Relaxed structures: Sc3InN4

In Sc3InN4, a fraction x of the In atoms was replaced by Al. Every composition used one cell of 16 atoms with 2 of these sites, and the atoms and the lattice relaxed.

Sc3AlN4 (C2/m), relaxed in PBEsol (VASP):
{"group": "C2/m", "cell": {"a": 20.327, "b": 3.098, "c": 5.387, "beta": 95.35}, "sites": [["Al", "4i", 0.0629, 0.5, 0.185], ["N", "2a", 0, 0, 0], ["N", "2d", 0, 0.5, 0.5], ["N", "4i", 0.1195, 0, 0.3603], ["N", "4i", 0.1226, 0.5, 0.882], ["N", "4i", 0.2492, 0, 0.7464], ["Sc", "4i", 0.0597, 0, 0.6905], ["Sc", "4i", 0.1851, 0.5, 0.5595], ["Sc", "4i", 0.1861, 0, 0.0624]]}
